Relaxed structures: In2Al2SbAs3

A uniaxial stress strained In2Al2SbAs3 along [001]. Positive strain is tensile. Indices refer to the conventional cell of the ordered crystal (P-4m2). The atoms and the rest of the lattice relaxed, so that the only stress is the imposed one.

In2Al2SbAs3 (P-4m2), relaxed in vdW-DF3-opt2 (Quantum ESPRESSO):
{"group": "P-4m2", "cell": {"a": 4.261, "c": 12.044}, "sites": [["Al", "2g", 0, 0.5, 0.6115], ["As", "1d", 0, 0, 0.5], ["As", "2f", 0.5, 0.5, 0.2788], ["In", "2g", 0, 0.5, 0.1474], ["Sb", "1a", 0, 0, 0]]}

In2Al2SbAs3 (P-4m2), relaxed in r2SCAN+SOC (our DFT code):
{"group": "P-4m2", "cell": {"a": 4.241, "c": 12.0}, "sites": [["Al", "2g", 0, 0.5, 0.6115], ["As", "1d", 0, 0, 0.5], ["As", "2f", 0.5, 0.5, 0.2788], ["In", "2g", 0, 0.5, 0.1477], ["Sb", "1a", 0, 0, 0]]}

In2Al2SbAs3 (P-4m2), relaxed in LDA (CP2K):
{"group": "P-4m2", "cell": {"a": 4.206, "c": 11.841}, "sites": [["Al", "2g", 0, 0.5, 0.6119], ["As", "1d", 0, 0, 0.5], ["As", "2f", 0.5, 0.5, 0.2783], ["In", "2g", 0, 0.5, 0.1471], ["Sb", "1a", 0, 0, 0]]}

In2Al2SbAs3 (P-4m2), -1.5% uniaxial strain along [001], relaxed in HSE06 (our DFT code):
{"group": "P-4m2", "cell": {"a": 4.264, "c": 11.815}, "sites": [["Al", "2g", 0, 0.5, 0.6114], ["As", "1d", 0, 0, 0.5], ["As", "2f", 0.5, 0.5, 0.2788], ["In", "2g", 0, 0.5, 0.1478], ["Sb", "1a", 0, 0, 0]]}

In2Al2SbAs3 (P-4m2), -1.5% uniaxial strain along [001], relaxed in PBEsol (our DFT code):
{"group": "P-4m2", "cell": {"a": 4.258, "c": 11.749}, "sites": [["Al", "2g", 0, 0.5, 0.6112], ["As", "1d", 0, 0, 0.5], ["As", "2f", 0.5, 0.5, 0.2791], ["In", "2g", 0, 0.5, 0.1481], ["Sb", "1a", 0, 0, 0]]}

In2Al2SbAs3 (P-4m2), -1.5% uniaxial strain along [001], relaxed in r2SCAN (our DFT code):
{"group": "P-4m2", "cell": {"a": 4.263, "c": 11.82}, "sites": [["Al", "2g", 0, 0.5, 0.6112], ["As", "1d", 0, 0, 0.5], ["As", "2f", 0.5, 0.5, 0.2795], ["In", "2g", 0, 0.5, 0.1482], ["Sb", "1a", 0, 0, 0]]}

In2Al2SbAs3 (P-4m2), -1.5% uniaxial strain along [001], relaxed in vdW-DF3-opt2 (Quantum ESPRESSO):
{"group": "P-4m2", "cell": {"a": 4.283, "c": 11.864}, "sites": [["Al", "2g", 0, 0.5, 0.6112], ["As", "1d", 0, 0, 0.5], ["As", "2f", 0.5, 0.5, 0.2794], ["In", "2g", 0, 0.5, 0.1479], ["Sb", "1a", 0, 0, 0]]}

In2Al2SbAs3 (P-4m2), -1.5% uniaxial strain along [001], relaxed in r2SCAN+SOC (our DFT code):
{"group": "P-4m2", "cell": {"a": 4.262, "c": 11.819}, "sites": [["Al", "2g", 0, 0.5, 0.6112], ["As", "1d", 0, 0, 0.5], ["As", "2f", 0.5, 0.5, 0.2794], ["In", "2g", 0, 0.5, 0.1482], ["Sb", "1a", 0, 0, 0]]}

In2Al2SbAs3 (P-4m2), -1.5% uniaxial strain along [001], relaxed in LDA (CP2K):
{"group": "P-4m2", "cell": {"a": 4.227, "c": 11.663}, "sites": [["Al", "2g", 0, 0.5, 0.6115], ["As", "1d", 0, 0, 0.5], ["As", "2f", 0.5, 0.5, 0.279], ["In", "2g", 0, 0.5, 0.1476], ["Sb", "1a", 0, 0, 0]]}

In2Al2SbAs3 (P-4m2), -0.75% uniaxial strain along [001], relaxed in HSE06 (our DFT code):
{"group": "P-4m2", "cell": {"a": 4.253, "c": 11.905}, "sites": [["Al", "2g", 0, 0.5, 0.6115], ["As", "1d", 0, 0, 0.5], ["As", "2f", 0.5, 0.5, 0.2785], ["In", "2g", 0, 0.5, 0.1476], ["Sb", "1a", 0, 0, 0]]}

In2Al2SbAs3 (P-4m2), -0.75% uniaxial strain along [001], relaxed in PBEsol (our DFT code):
{"group": "P-4m2", "cell": {"a": 4.247, "c": 11.839}, "sites": [["Al", "2g", 0, 0.5, 0.6114], ["As", "1d", 0, 0, 0.5], ["As", "2f", 0.5, 0.5, 0.2788], ["In", "2g", 0, 0.5, 0.1478], ["Sb", "1a", 0, 0, 0]]}

In2Al2SbAs3 (P-4m2), -0.75% uniaxial strain along [001], relaxed in r2SCAN (our DFT code):
{"group": "P-4m2", "cell": {"a": 4.252, "c": 11.91}, "sites": [["Al", "2g", 0, 0.5, 0.6113], ["As", "1d", 0, 0, 0.5], ["As", "2f", 0.5, 0.5, 0.2791], ["In", "2g", 0, 0.5, 0.148], ["Sb", "1a", 0, 0, 0]]}

In2Al2SbAs3 (P-4m2), -0.75% uniaxial strain along [001], relaxed in vdW-DF3-opt2 (Quantum ESPRESSO):
{"group": "P-4m2", "cell": {"a": 4.272, "c": 11.954}, "sites": [["Al", "2g", 0, 0.5, 0.6113], ["As", "1d", 0, 0, 0.5], ["As", "2f", 0.5, 0.5, 0.2791], ["In", "2g", 0, 0.5, 0.1476], ["Sb", "1a", 0, 0, 0]]}

In2Al2SbAs3 (P-4m2), -0.75% uniaxial strain along [001], relaxed in r2SCAN+SOC (our DFT code):
{"group": "P-4m2", "cell": {"a": 4.252, "c": 11.909}, "sites": [["Al", "2g", 0, 0.5, 0.6114], ["As", "1d", 0, 0, 0.5], ["As", "2f", 0.5, 0.5, 0.2791], ["In", "2g", 0, 0.5, 0.148], ["Sb", "1a", 0, 0, 0]]}

In2Al2SbAs3 (P-4m2), -0.75% uniaxial strain along [001], relaxed in LDA (CP2K):
{"group": "P-4m2", "cell": {"a": 4.216, "c": 11.752}, "sites": [["Al", "2g", 0, 0.5, 0.6117], ["As", "1d", 0, 0, 0.5], ["As", "2f", 0.5, 0.5, 0.2786], ["In", "2g", 0, 0.5, 0.1473], ["Sb", "1a", 0, 0, 0]]}

In2Al2SbAs3 (P-4m2), +0.75% uniaxial strain along [001], relaxed in HSE06 (our DFT code):
{"group": "P-4m2", "cell": {"a": 4.232, "c": 12.085}, "sites": [["Al", "2g", 0, 0.5, 0.6119], ["As", "1d", 0, 0, 0.5], ["As", "2f", 0.5, 0.5, 0.2779], ["In", "2g", 0, 0.5, 0.1472], ["Sb", "1a", 0, 0, 0]]}

In2Al2SbAs3 (P-4m2), +0.75% uniaxial strain along [001], relaxed in PBEsol (our DFT code):
{"group": "P-4m2", "cell": {"a": 4.225, "c": 12.018}, "sites": [["Al", "2g", 0, 0.5, 0.6118], ["As", "1d", 0, 0, 0.5], ["As", "2f", 0.5, 0.5, 0.2781], ["In", "2g", 0, 0.5, 0.1474], ["Sb", "1a", 0, 0, 0]]}

In2Al2SbAs3 (P-4m2), +0.75% uniaxial strain along [001], relaxed in r2SCAN (our DFT code):
{"group": "P-4m2", "cell": {"a": 4.231, "c": 12.09}, "sites": [["Al", "2g", 0, 0.5, 0.6116], ["As", "1d", 0, 0, 0.5], ["As", "2f", 0.5, 0.5, 0.2786], ["In", "2g", 0, 0.5, 0.1476], ["Sb", "1a", 0, 0, 0]]}

In2Al2SbAs3 (P-4m2), +0.75% uniaxial strain along [001], relaxed in vdW-DF3-opt2 (Quantum ESPRESSO):
{"group": "P-4m2", "cell": {"a": 4.25, "c": 12.135}, "sites": [["Al", "2g", 0, 0.5, 0.6116], ["As", "1d", 0, 0, 0.5], ["As", "2f", 0.5, 0.5, 0.2785], ["In", "2g", 0, 0.5, 0.1472], ["Sb", "1a", 0, 0, 0]]}

In2Al2SbAs3 (P-4m2), +0.75% uniaxial strain along [001], relaxed in r2SCAN+SOC (our DFT code):
{"group": "P-4m2", "cell": {"a": 4.23, "c": 12.089}, "sites": [["Al", "2g", 0, 0.5, 0.6117], ["As", "1d", 0, 0, 0.5], ["As", "2f", 0.5, 0.5, 0.2785], ["In", "2g", 0, 0.5, 0.1475], ["Sb", "1a", 0, 0, 0]]}

In2Al2SbAs3 (P-4m2), +0.75% uniaxial strain along [001], relaxed in LDA (CP2K):
{"group": "P-4m2", "cell": {"a": 4.195, "c": 11.929}, "sites": [["Al", "2g", 0, 0.5, 0.612], ["As", "1d", 0, 0, 0.5], ["As", "2f", 0.5, 0.5, 0.278], ["In", "2g", 0, 0.5, 0.1469], ["Sb", "1a", 0, 0, 0]]}

In2Al2SbAs3 (P-4m2), +1.5% uniaxial strain along [001], relaxed in HSE06 (our DFT code):
{"group": "P-4m2", "cell": {"a": 4.222, "c": 12.175}, "sites": [["Al", "2g", 0, 0.5, 0.612], ["As", "1d", 0, 0, 0.5], ["As", "2f", 0.5, 0.5, 0.2776], ["In", "2g", 0, 0.5, 0.147], ["Sb", "1a", 0, 0, 0]]}

In2Al2SbAs3 (P-4m2), +1.5% uniaxial strain along [001], relaxed in PBEsol (our DFT code):
{"group": "P-4m2", "cell": {"a": 4.215, "c": 12.107}, "sites": [["Al", "2g", 0, 0.5, 0.6119], ["As", "1d", 0, 0, 0.5], ["As", "2f", 0.5, 0.5, 0.2778], ["In", "2g", 0, 0.5, 0.1472], ["Sb", "1a", 0, 0, 0]]}

In2Al2SbAs3 (P-4m2), +1.5% uniaxial strain along [001], relaxed in r2SCAN (our DFT code):
{"group": "P-4m2", "cell": {"a": 4.221, "c": 12.18}, "sites": [["Al", "2g", 0, 0.5, 0.6118], ["As", "1d", 0, 0, 0.5], ["As", "2f", 0.5, 0.5, 0.2783], ["In", "2g", 0, 0.5, 0.1474], ["Sb", "1a", 0, 0, 0]]}

In2Al2SbAs3 (P-4m2), +1.5% uniaxial strain along [001], relaxed in vdW-DF3-opt2 (Quantum ESPRESSO):
{"group": "P-4m2", "cell": {"a": 4.24, "c": 12.225}, "sites": [["Al", "2g", 0, 0.5, 0.6117], ["As", "1d", 0, 0, 0.5], ["As", "2f", 0.5, 0.5, 0.2783], ["In", "2g", 0, 0.5, 0.1471], ["Sb", "1a", 0, 0, 0]]}

In2Al2SbAs3 (P-4m2), +1.5% uniaxial strain along [001], relaxed in r2SCAN+SOC (our DFT code):
{"group": "P-4m2", "cell": {"a": 4.22, "c": 12.179}, "sites": [["Al", "2g", 0, 0.5, 0.6118], ["As", "1d", 0, 0, 0.5], ["As", "2f", 0.5, 0.5, 0.2782], ["In", "2g", 0, 0.5, 0.1474], ["Sb", "1a", 0, 0, 0]]}

In2Al2SbAs3 (P-4m2), +1.5% uniaxial strain along [001], relaxed in LDA (CP2K):
{"group": "P-4m2", "cell": {"a": 4.185, "c": 12.018}, "sites": [["Al", "2g", 0, 0.5, 0.6122], ["As", "1d", 0, 0, 0.5], ["As", "2f", 0.5, 0.5, 0.2777], ["In", "2g", 0, 0.5, 0.1467], ["Sb", "1a", 0, 0, 0]]}

In2Al2SbAs3 (P-4m2), +1.5% uniaxial strain along [001], other dimensions held, relaxed in HSE06 (our DFT code):
{"group": "P-4m2", "cell": {"a": 4.242, "c": 12.175}, "sites": [["Al", "2g", 0, 0.5, 0.612], ["As", "1d", 0, 0, 0.5], ["As", "2f", 0.5, 0.5, 0.2776], ["In", "2g", 0, 0.5, 0.147], ["Sb", "1a", 0, 0, 0]]}

In2Al2SbAs3 (P-4m2), +1.5% uniaxial strain along [001], other dimensions held, relaxed in PBEsol (our DFT code):
{"group": "P-4m2", "cell": {"a": 4.236, "c": 12.107}, "sites": [["Al", "2g", 0, 0.5, 0.6119], ["As", "1d", 0, 0, 0.5], ["As", "2f", 0.5, 0.5, 0.2778], ["In", "2g", 0, 0.5, 0.1472], ["Sb", "1a", 0, 0, 0]]}

In2Al2SbAs3 (P-4m2), +1.5% uniaxial strain along [001], other dimensions held, relaxed in r2SCAN (our DFT code):
{"group": "P-4m2", "cell": {"a": 4.242, "c": 12.18}, "sites": [["Al", "2g", 0, 0.5, 0.6118], ["As", "1d", 0, 0, 0.5], ["As", "2f", 0.5, 0.5, 0.2783], ["In", "2g", 0, 0.5, 0.1474], ["Sb", "1a", 0, 0, 0]]}

In2Al2SbAs3 (P-4m2), +1.5% uniaxial strain along [001], other dimensions held, relaxed in vdW-DF3-opt2 (Quantum ESPRESSO):
{"group": "P-4m2", "cell": {"a": 4.261, "c": 12.225}, "sites": [["Al", "2g", 0, 0.5, 0.6116], ["As", "1d", 0, 0, 0.5], ["As", "2f", 0.5, 0.5, 0.2783], ["In", "2g", 0, 0.5, 0.1473], ["Sb", "1a", 0, 0, 0]]}

In2Al2SbAs3 (P-4m2), +1.5% uniaxial strain along [001], other dimensions held, relaxed in r2SCAN+SOC (our DFT code):
{"group": "P-4m2", "cell": {"a": 4.241, "c": 12.179}, "sites": [["Al", "2g", 0, 0.5, 0.6118], ["As", "1d", 0, 0, 0.5], ["As", "2f", 0.5, 0.5, 0.2782], ["In", "2g", 0, 0.5, 0.1473], ["Sb", "1a", 0, 0, 0]]}

In2Al2SbAs3 (P-4m2), +1.5% uniaxial strain along [001], other dimensions held, relaxed in LDA (CP2K):
{"group": "P-4m2", "cell": {"a": 4.206, "c": 12.018}, "sites": [["Al", "2g", 0, 0.5, 0.6122], ["As", "1d", 0, 0, 0.5], ["As", "2f", 0.5, 0.5, 0.2776], ["In", "2g", 0, 0.5, 0.1467], ["Sb", "1a", 0, 0, 0]]}
